Relaxed structures: TaSSe

One point defect at a time was put into a sheet of TaSSe: S vacancy; Se vacancy. The perfect cell has 36 atoms. Its lattice was held, and the atoms relaxed.

A neutral S vacancy in a sheet of TaSSe, 36-atom cell, relaxed in r2SCAN (VASP):
35
Lattice="10.2136 -5.8968 0 0 11.7937 0 0 0 16.2847" pbc="T T F"
Se 6.839 -3.949 6.449
Se 6.779 1.948 6.449
Se 1.702 4.949 6.449
Se 10.212 -3.934 6.465
Se 5.105 -0.98 6.465
Se 8.511 -0.983 6.488
Se 3.406 1.963 6.465
Se 5.107 4.914 6.488
Se 8.513 4.917 6.465
Se 0.003 7.862 6.465
Se 3.401 7.862 6.465
Se 1.702 -0.983 7.649
Ta 8.491 -4.902 8.176
Ta 6.821 -2.02 8.176
Ta 5.127 0.994 8.176
Ta 8.459 1 8.176
Ta 6.797 3.877 8.176
Ta 0.041 3.968 8.176
Ta 3.364 3.968 8.176
Ta 1.702 6.856 8.176
Ta 5.159 6.896 8.176
Ta 3.802 -2.195 8.295
Ta 1.702 1.442 8.295
Ta 9.816 3.702 8.295
S 6.837 -3.947 9.696
S 8.511 -0.983 9.653
S 6.782 1.95 9.696
S 1.702 4.946 9.696
S 5.107 4.914 9.653
S 10.131 -3.908 9.769
S 5.169 -0.923 9.769
S 3.487 1.989 9.769
S 8.45 4.973 9.769
S 0.021 7.779 9.769
S 3.384 7.779 9.769

A neutral S vacancy in a sheet of TaSSe, 36-atom cell, relaxed in PBEsol (VASP):
35
Lattice="10.0821 -5.8209 0 0 11.6418 0 0 0 16.2847" pbc="T T F"
Se 6.752 -3.899 6.47
Se 10.071 -3.847 6.459
Se 5.076 -0.977 6.459
Se 8.402 -0.97 6.527
Se 6.691 1.922 6.47
Se 10.059 1.913 6.459
Se 3.372 1.974 6.459
Se 8.367 4.844 6.459
Se 1.68 4.886 6.47
Se 5.041 4.851 6.527
Se 3.384 7.734 6.459
Se 1.68 -0.97 7.284
Ta 8.419 -4.861 8.192
Ta 3.674 -2.121 8.239
Ta 6.719 -2 8.214
Ta 5.024 0.96 8.192
Ta 8.352 1.002 8.214
Ta 1.68 1.332 8.239
Ta 9.769 3.7 8.239
Ta 6.724 3.821 8.214
Ta 0.053 3.908 8.214
Ta 3.308 3.908 8.214
Ta 1.68 6.811 8.192
Ta 5.091 6.823 8.214
S 6.769 -3.908 9.734
S 8.402 -0.97 9.689
S 6.674 1.913 9.734
S 1.68 4.906 9.734
S 5.041 4.851 9.689
S 10.036 -3.863 9.764
S 5.08 -0.939 9.764
S 3.407 1.958 9.764
S 8.363 4.882 9.764
S 0.008 7.712 9.764
S 3.353 7.712 9.764

A neutral Se vacancy in a sheet of TaSSe, 36-atom cell, relaxed in r2SCAN (VASP):
35
Lattice="10.2136 -5.8968 0 0 11.7937 0 0 0 16.2847" pbc="T T F"
Se 6.774 1.956 6.525
Se 1.689 4.942 6.525
Se 6.817 7.853 6.525
Se 5.047 -0.973 6.553
Se 8.498 -0.98 6.556
Se 0.003 1.925 6.553
Se 3.374 1.925 6.553
Se 5.093 4.917 6.556
Se 8.544 4.924 6.553
Se 0.016 7.902 6.553
Se 3.361 7.902 6.553
Ta 6.802 -2.008 8.246
Ta 8.455 1.002 8.246
Ta 6.789 3.889 8.246
Ta 0.022 3.963 8.246
Ta 3.355 3.963 8.246
Ta 5.136 6.899 8.246
Ta 5.118 1 8.26
Ta 1.689 6.854 8.26
Ta 8.473 6.897 8.26
Ta 1.689 1.396 8.391
Ta 9.845 3.729 8.391
Ta 3.746 9.626 8.391
S 1.689 10.814 8.758
S 8.498 -0.98 9.719
S 5.093 4.917 9.719
S 10.12 -3.894 9.847
S 5.163 -0.927 9.847
S 10.21 1.882 9.847
S 3.471 2.003 9.847
S 6.778 1.958 9.767
S 1.689 4.938 9.767
S 8.428 4.969 9.847
S 3.381 7.779 9.847
S 6.813 7.855 9.767

A neutral Se vacancy in a sheet of TaSSe, 36-atom cell, relaxed in PBEsol (VASP):
35
Lattice="10.0821 -5.8209 0 0 11.6418 0 0 0 16.2847" pbc="T T F"
Se 4.995 -0.969 6.534
Se 0.005 1.916 6.535
Se 3.329 1.916 6.534
Se 6.678 1.926 6.517
Se 1.667 4.888 6.517
Se 8.421 4.852 6.534
Se 6.738 7.747 6.517
Se 0.001 7.794 6.534
Se 3.333 7.794 6.535
Se 8.388 -0.967 6.557
Se 5.028 4.854 6.557
Ta 6.698 -1.986 8.246
Ta 8.351 1.007 8.246
Ta 6.719 3.835 8.246
Ta 0.034 3.899 8.247
Ta 3.3 3.899 8.246
Ta 5.065 6.828 8.247
Ta 5.011 0.964 8.256
Ta 1.667 6.813 8.257
Ta 8.404 6.785 8.257
Ta 1.667 1.296 8.358
Ta 9.789 3.722 8.358
Ta 3.627 9.543 8.358
S 1.667 10.675 9.072
S 8.388 -0.967 9.716
S 5.028 4.854 9.716
S 10.014 -3.828 9.835
S 5.098 -0.944 9.835
S 6.672 1.922 9.768
S 10.053 1.871 9.835
S 3.402 1.993 9.835
S 1.667 4.896 9.768
S 8.318 4.876 9.835
S 3.363 7.692 9.835
S 6.744 7.743 9.768
